Tetragonal Ca3ScCu3Au from first principles

Ca3ScCu3Au was modelled from Ca3ScAu4 (P4/mmm) by replacing 75% of the Au by Cu in an ordered pattern.

Structure relaxed by r2SCAN in the program VASP. Relaxed separately: PBEsol (VASP) and the machine-learned potential SevenNet-0.

Computing times, on virtual CPUs of a shared Intel Xeon server
Method | k-points | One run
r2SCAN (VASP) | 7×7×7 | 6.5 min on 16 CPUs
PBEsol (VASP) | 7×7×7 | 2.9 min on 12 CPUs
SevenNet-0 | n/a | under 1 s on 1 CPU
One run is the wall time to compute the 16-atom cell from scratch, at fixed geometry with those k-points, plus any analysis of its bands, orbitals and charges, which differs between methods.

The density of states is a broadened average over interpolated bands, and can be 20% or more from the value at the Fermi level itself.

Property | Method and value
Formation energy (eV/atom) | r2SCAN gives −0.246, PBEsol gives −0.234, SevenNet-0 gives −0.294
Volume per atom (Å³) | r2SCAN gives 21.25, PBEsol gives 20.58, SevenNet-0 gives 21.46
Bulk modulus (GPa) | SevenNet-0 gives 52
Density of states within 0.4 eV of E_F (states/eV per atom) | r2SCAN gives 0.66, PBEsol gives 0.68

It has no band gap in r2SCAN.

At 0 K, SevenNet-0 finds no imaginary vibration in a supercell of 64 atoms. Its r2SCAN energy of mixing from Ca3ScAu4 and Ca3ScCu4 in the P4/mmm structure is +8 meV/atom.

{"space_group": "I4/mmm (No. 139)", "abc_angstrom": [4.913, 4.913, 28.175], "angles": [90, 90, 90], "sites": [["Ca", "4c", 0, 0.5, 0], ["Ca", "8g", 0, 0.5, 0.128], ["Sc", "4d", 0, 0.5, 0.25], ["Cu", "4e", 0, 0, 0.0626], ["Cu", "4e", 0, 0, 0.4372], ["Au", "4e", 0, 0, 0.1992], ["Cu", "4e", 0, 0, 0.3003]]}